Relaxed structures: NiPt5Cu4Ga2

Hydrostatic pressure was applied to NiPt5Cu4Ga2. The atoms and the lattice relaxed at each pressure.

NiPt5Cu4Ga2 (C2/m), relaxed in SOGGA (VASP):
{"group": "C2/m", "cell": {"a": 7.792, "b": 6.978, "c": 6.094, "beta": 108.58}, "sites": [["Cu", "8j", 0.0842, 0.249, 0.3367], ["Ga", "4e", 0.25, 0.25, 0], ["Ni", "2a", 0, 0, 0], ["Pt", "2b", 0, 0.5, 0], ["Pt", "4i", 0.1634, 0, 0.6727], ["Pt", "4i", 0.1727, 0.5, 0.6718]]}

NiPt5Cu4Ga2 (C2/m), relaxed in r2SCAN+SOC (our DFT code):
{"group": "C2/m", "cell": {"a": 7.861, "b": 7.019, "c": 6.141, "beta": 108.61}, "sites": [["Cu", "8j", 0.0843, 0.2494, 0.3375], ["Ga", "4e", 0.25, 0.25, 0], ["Ni", "2a", 0, 0, 0], ["Pt", "2b", 0, 0.5, 0], ["Pt", "4i", 0.1632, 0, 0.6739], ["Pt", "4i", 0.174, 0.5, 0.6736]]}

NiPt5Cu4Ga2 (C2/m), relaxed in HSE06 (our DFT code):
{"group": "C2/m", "cell": {"a": 7.94, "b": 6.94, "c": 6.201, "beta": 108.63}, "sites": [["Cu", "8j", 0.0845, 0.2499, 0.339], ["Ga", "4e", 0.25, 0.25, 0], ["Ni", "2a", 0, 0, 0], ["Pt", "2b", 0, 0.5, 0], ["Pt", "4i", 0.164, 0, 0.6754], ["Pt", "4i", 0.1747, 0.5, 0.6769]]}

NiPt5Cu4Ga2 (C2/m), relaxed in LDA (SIESTA):
{"group": "C2/m", "cell": {"a": 7.784, "b": 6.902, "c": 6.093, "beta": 108.56}, "sites": [["Cu", "8j", 0.0844, 0.2488, 0.3376], ["Ga", "4e", 0.25, 0.25, 0], ["Ni", "2a", 0, 0, 0], ["Pt", "2b", 0, 0.5, 0], ["Pt", "4i", 0.1633, 0, 0.6727], ["Pt", "4i", 0.1726, 0.5, 0.671]]}

NiPt5Cu4Ga2 (C2/m), at 4 GPa, relaxed in r2SCAN (our DFT code):
{"group": "C2/m", "cell": {"a": 7.838, "b": 6.945, "c": 6.121, "beta": 108.61}, "sites": [["Cu", "8j", 0.0842, 0.2492, 0.337], ["Ga", "4e", 0.25, 0.25, 0], ["Ni", "2a", 0, 0, 0], ["Pt", "2b", 0, 0.5, 0], ["Pt", "4i", 0.1632, 0, 0.6741], ["Pt", "4i", 0.1738, 0.5, 0.6733]]}

NiPt5Cu4Ga2 (C2/m), at 4 GPa, relaxed in PBEsol (our DFT code):
{"group": "C2/m", "cell": {"a": 7.783, "b": 6.946, "c": 6.085, "beta": 108.59}, "sites": [["Cu", "8j", 0.0841, 0.249, 0.3365], ["Ga", "4e", 0.25, 0.25, 0], ["Ni", "2a", 0, 0, 0], ["Pt", "2b", 0, 0.5, 0], ["Pt", "4i", 0.1633, 0, 0.6732], ["Pt", "4i", 0.1729, 0.5, 0.6719]]}

NiPt5Cu4Ga2 (C2/m), at 4 GPa, relaxed in SOGGA (VASP):
{"group": "C2/m", "cell": {"a": 7.75, "b": 6.928, "c": 6.066, "beta": 108.57}, "sites": [["Cu", "8j", 0.0841, 0.2489, 0.3362], ["Ga", "4e", 0.25, 0.25, 0], ["Ni", "2a", 0, 0, 0], ["Pt", "2b", 0, 0.5, 0], ["Pt", "4i", 0.1634, 0, 0.6726], ["Pt", "4i", 0.1724, 0.5, 0.6714]]}

NiPt5Cu4Ga2 (C2/m), at 4 GPa, relaxed in HSE06 (our DFT code):
{"group": "C2/m", "cell": {"a": 7.892, "b": 6.889, "c": 6.163, "beta": 108.63}, "sites": [["Cu", "8j", 0.0844, 0.2495, 0.3382], ["Ga", "4e", 0.25, 0.25, 0], ["Ni", "2a", 0, 0, 0], ["Pt", "2b", 0, 0.5, 0], ["Pt", "4i", 0.164, 0, 0.6751], ["Pt", "4i", 0.1741, 0.5, 0.6758]]}

NiPt5Cu4Ga2 (C2/m), at 8 GPa, relaxed in r2SCAN (our DFT code):
{"group": "C2/m", "cell": {"a": 7.798, "b": 6.895, "c": 6.093, "beta": 108.59}, "sites": [["Cu", "8j", 0.0841, 0.249, 0.3363], ["Ga", "4e", 0.25, 0.25, 0], ["Ni", "2a", 0, 0, 0], ["Pt", "2b", 0, 0.5, 0], ["Pt", "4i", 0.1632, 0, 0.6739], ["Pt", "4i", 0.1735, 0.5, 0.6727]]}

NiPt5Cu4Ga2 (C2/m), at 8 GPa, relaxed in PBEsol (our DFT code):
{"group": "C2/m", "cell": {"a": 7.744, "b": 6.899, "c": 6.058, "beta": 108.57}, "sites": [["Cu", "8j", 0.084, 0.2488, 0.336], ["Ga", "4e", 0.25, 0.25, 0], ["Ni", "2a", 0, 0, 0], ["Pt", "2b", 0, 0.5, 0], ["Pt", "4i", 0.1634, 0, 0.673], ["Pt", "4i", 0.1727, 0.5, 0.6715]]}

NiPt5Cu4Ga2 (C2/m), at 8 GPa, relaxed in SOGGA (VASP):
{"group": "C2/m", "cell": {"a": 7.712, "b": 6.882, "c": 6.04, "beta": 108.55}, "sites": [["Cu", "8j", 0.084, 0.2487, 0.3357], ["Ga", "4e", 0.25, 0.25, 0], ["Ni", "2a", 0, 0, 0], ["Pt", "2b", 0, 0.5, 0], ["Pt", "4i", 0.1635, 0, 0.6725], ["Pt", "4i", 0.1723, 0.5, 0.671]]}

NiPt5Cu4Ga2 (C2/m), at 8 GPa, relaxed in HSE06 (our DFT code):
{"group": "C2/m", "cell": {"a": 7.849, "b": 6.842, "c": 6.13, "beta": 108.62}, "sites": [["Cu", "8j", 0.0843, 0.2492, 0.3375], ["Ga", "4e", 0.25, 0.25, 0], ["Ni", "2a", 0, 0, 0], ["Pt", "2b", 0, 0.5, 0], ["Pt", "4i", 0.164, 0, 0.6747], ["Pt", "4i", 0.1737, 0.5, 0.675]]}

NiPt5Cu4Ga2 (C2/m), at 12 GPa, relaxed in r2SCAN (our DFT code):
{"group": "C2/m", "cell": {"a": 7.761, "b": 6.848, "c": 6.068, "beta": 108.58}, "sites": [["Cu", "8j", 0.084, 0.2488, 0.3358], ["Ga", "4e", 0.25, 0.25, 0], ["Ni", "2a", 0, 0, 0], ["Pt", "2b", 0, 0.5, 0], ["Pt", "4i", 0.1633, 0, 0.6737], ["Pt", "4i", 0.1732, 0.5, 0.6722]]}

NiPt5Cu4Ga2 (C2/m), at 12 GPa, relaxed in PBEsol (our DFT code):
{"group": "C2/m", "cell": {"a": 7.708, "b": 6.854, "c": 6.034, "beta": 108.56}, "sites": [["Cu", "8j", 0.0839, 0.2487, 0.3355], ["Ga", "4e", 0.25, 0.25, 0], ["Ni", "2a", 0, 0, 0], ["Pt", "2b", 0, 0.5, 0], ["Pt", "4i", 0.1634, 0, 0.6729], ["Pt", "4i", 0.1725, 0.5, 0.6712]]}

NiPt5Cu4Ga2 (C2/m), at 12 GPa, relaxed in SOGGA (VASP):
{"group": "C2/m", "cell": {"a": 7.678, "b": 6.84, "c": 6.016, "beta": 108.54}, "sites": [["Cu", "8j", 0.0839, 0.2486, 0.3352], ["Ga", "4e", 0.25, 0.25, 0], ["Ni", "2a", 0, 0, 0], ["Pt", "2b", 0, 0.5, 0], ["Pt", "4i", 0.1635, 0, 0.6724], ["Pt", "4i", 0.1721, 0.5, 0.6707]]}

NiPt5Cu4Ga2 (C2/m), at 12 GPa, relaxed in r2SCAN+SOC (our DFT code):
{"group": "C2/m", "cell": {"a": 7.74, "b": 6.874, "c": 6.054, "beta": 108.58}, "sites": [["Cu", "8j", 0.0839, 0.2488, 0.3357], ["Ga", "4e", 0.25, 0.25, 0], ["Ni", "2a", 0, 0, 0], ["Pt", "2b", 0, 0.5, 0], ["Pt", "4i", 0.1633, 0, 0.6733], ["Pt", "4i", 0.173, 0.5, 0.672]]}

NiPt5Cu4Ga2 (C2/m), at 12 GPa, relaxed in HSE06 (our DFT code):
{"group": "C2/m", "cell": {"a": 7.808, "b": 6.797, "c": 6.102, "beta": 108.61}, "sites": [["Cu", "8j", 0.0841, 0.249, 0.3368], ["Ga", "4e", 0.25, 0.25, 0], ["Ni", "2a", 0, 0, 0], ["Pt", "2b", 0, 0.5, 0], ["Pt", "4i", 0.164, 0, 0.6744], ["Pt", "4i", 0.1733, 0.5, 0.6742]]}

NiPt5Cu4Ga2 (C2/m), at 12 GPa, relaxed in LDA (SIESTA):
{"group": "C2/m", "cell": {"a": 7.675, "b": 6.774, "c": 6.015, "beta": 108.53}, "sites": [["Cu", "8j", 0.0841, 0.2485, 0.336], ["Ga", "4e", 0.25, 0.25, 0], ["Ni", "2a", 0, 0, 0], ["Pt", "2b", 0, 0.5, 0], ["Pt", "4i", 0.1633, 0, 0.6724], ["Pt", "4i", 0.172, 0.5, 0.6701]]}
